Crystal record: URuIn5 (P4/mmm)

This crystal was built from UNiGa5 (P4/mmm) by replacing Ni by Ru, then replacing Ga by In.

Method
PBEsol: plane-wave DFT (our DFT code), gave the structure
HSE06: hybrid DFT (our DFT code), at the PBEsol geometry

Computing times, on virtual CPUs of a shared AMD EPYC server
Method | k-points | One run
PBEsol (our DFT code) | 8×8×5 | 2.5 min on 1 CPU
r2SCAN (VASP) | 8×8×5 | not given
HSE06 (our DFT code) | 7×7×4 | 4 min on 16 CPUs
HSEsol (our DFT code) | 7×7×4 | 2.5 min on 16 CPUs
One run is the wall time to compute the 7-atom cell from scratch, at fixed geometry with those k-points, plus any analysis of its bands, orbitals and charges, which differs between methods.

In compounds of U, Np and Pu the orbital moment opposes the spin and is usually the larger, so a spin moment doesn't compare with a measured moment. Several 5f metals to which DFT gives moments, such as δ-Pu and UAl2, really have no magnetic order. Spin-orbit coupling is strong in a 5f shell, and a method leaves it out unless its name or settings say otherwise. PBEsol: Without a Hubbard U, the 5f levels lie too near the Fermi level, and PBEsol's volumes for magnetic 5f compounds are typically 4 to 5% below the measured ones. HSE06: A partly filled 5f shell can settle in one of several states, which need not be the lowest, nor the same in every cell. HSE06 tends to make a metal's bands too wide and its moments too large, so a GGA is often nearer to measurement. Bulk URuIn5 was computed with parallel spins. At its relaxed geometry under PBEsol, the lower of two antiparallel starts ends about 75 meV per magnetic atom lower, so the moment, gap and stability given are not the ground state's.

Structure
The crystal is tetragonal (P4/mmm). Its primitive cell in POSCAR format:
URuIn5
1.0
3.2633 0 3.2633
3.2633 0 -3.2633
0 7.3098 0
Ru In U
1 5 1
Direct
0 0 0.5
0.5 0 0.3002
0 0.5 0.3002
0 0.5 0.6998
0.5 0 0.6998
0.5 0.5 0
0 0 0

Properties
Formation energy (eV/atom): PBEsol gives −0.045
Spin moment per atom (μB): PBEsol gives 0.32, HSE06 gives 0.41
Volume per atom (Å³): PBEsol gives 22.24
Bulk modulus (GPa): PBEsol gives 93

It has no band gap in PBEsol, and the states at the Fermi level are mainly U f. It has none in HSE06 or HSEsol either. r2SCAN in the program VASP disagrees on the formation energy, giving −0.237 eV/atom.

Stability
At 0 K, PBEsol finds no imaginary vibration at the zone centre, though the machine-learned potential MACE-MPA-0 finds a vibration that is very soft or unstable.